Relaxed structures: SnGe3Si2N8

One point defect at a time was put into SnGe3Si2N8: N vacancy (next to 1 Ge, 2 Si and 1 Sn); Ge vacancy (4-fold site). The perfect cell has 28 atoms. Its lattice was held, and the atoms relaxed.

SnGe3Si2N8 (C2/m), relaxed in r2SCAN:
{"group": "C2/m", "cell": {"a": 9.998, "b": 5.774, "c": 5.838, "beta": 124.84}, "sites": [["Ge", "2d", 0, 0.5, 0.5], ["Ge", "4i", 0.1191, 0, 0.8622], ["N", "4i", 0.2459, 0.5, 0.7239], ["N", "4i", 0.2463, 0, 0.7157], ["N", "8j", 0.0189, 0.2575, 0.2809], ["Si", "4f", 0.25, 0.25, 0.5], ["Sn", "2b", 0, 0.5, 0]]}

A neutral N vacancy (next to 1 Ge, 2 Si and 1 Sn) in SnGe3Si2N8 (C2/m), 28-atom cell, relaxed in r2SCAN:
27
Lattice="0 -5.7741 0 5.0719 2.8871 -0.0271 3.33 0 9.427" pbc="T T T"
Sn 0.428 -2.887 0.414
N 1.802 0 1.043
N 4.03 -1.397 1.099
N 4.03 1.397 1.099
Ge 4.973 -2.887 1.743
Ge 3.255 0 2.346
Ge 1.588 -2.887 2.972
N 2.612 -4.363 3.577
N 4.879 -2.887 3.626
N 2.612 -1.411 3.577
N 4.805 0 3.67
Si 4.134 -4.342 4.693
Sn 6.679 -2.887 4.707
Si 4.134 -1.432 4.693
N 3.415 -2.887 5.783
N 3.418 0 5.788
N 5.657 -1.485 5.85
N 5.657 1.485 5.85
Ge 6.653 0 6.399
Ge 4.929 -2.887 7.059
Ge 3.437 0 7.669
N 4.409 -4.278 8.322
N 6.654 -2.887 8.32
N 4.409 -1.496 8.322
N 6.766 0 8.267
Si 6.056 -1.34 9.191
Si 6.056 1.34 9.191

A neutral N vacancy (next to 1 Ge, 2 Si and 1 Sn) in SnGe3Si2N8 (C2/m), 28-atom cell, relaxed in PBEsol:
27
Lattice="0 -5.7805 0 5.0793 2.8903 -0.0252 3.3385 0 9.4407" pbc="T T T"
Sn 0.411 -2.89 0.405
N 1.814 0 1.033
N 4.028 -1.403 1.105
N 4.028 1.403 1.105
Ge 4.988 -2.89 1.744
Ge 3.264 0 2.353
Ge 1.59 -2.89 2.967
N 2.62 -4.365 3.581
N 4.886 -2.89 3.633
N 2.62 -1.415 3.581
N 4.819 0 3.674
Si 4.144 -4.344 4.701
Sn 6.692 -2.89 4.715
Si 4.144 -1.436 4.701
N 3.426 -2.89 5.787
N 3.43 0 5.794
N 5.664 -1.486 5.861
N 5.664 1.486 5.861
Ge 6.669 0 6.404
Ge 4.943 -2.89 7.074
Ge 3.438 0 7.685
N 4.42 -4.286 8.341
N 6.656 -2.89 8.343
N 4.42 -1.495 8.341
N 6.794 0 8.28
Si 6.064 -1.335 9.212
Si 6.064 1.335 9.212

A neutral Ge vacancy (4-fold site) in SnGe3Si2N8 (C2/m), 28-atom cell, spin-polarized, relaxed in r2SCAN:
27
Lattice="0 -5.7741 0 5.0719 2.8871 -0.0271 3.33 0 9.427" pbc="T T T"
Sn 0.026 -2.887 0.013
N 1.858 -2.887 1.029
N 2.003 0 0.999
N 3.989 -1.349 1.095
N 3.989 1.349 1.095
Ge 3.401 0 2.377
Ge 1.732 -2.887 2.909
N 2.681 -4.364 3.564
N 2.681 -1.41 3.564
N 4.944 0 3.62
N 4.848 -2.887 3.848
Si 4.17 -4.328 4.73
Sn 6.721 -2.887 4.653
Si 4.17 -1.446 4.73
N 5.693 -1.488 5.846
N 3.446 0 5.77
N 5.693 1.488 5.846
N 3.403 -2.887 5.854
Ge 6.668 0 6.433
Ge 5.023 -2.887 7.05
Ge 3.379 0 7.671
N 4.356 -4.299 8.285
N 6.616 -2.887 8.297
N 4.356 -1.475 8.285
N 6.628 0 8.266
Si 5.908 -1.421 9.368
Si 5.908 1.421 9.368
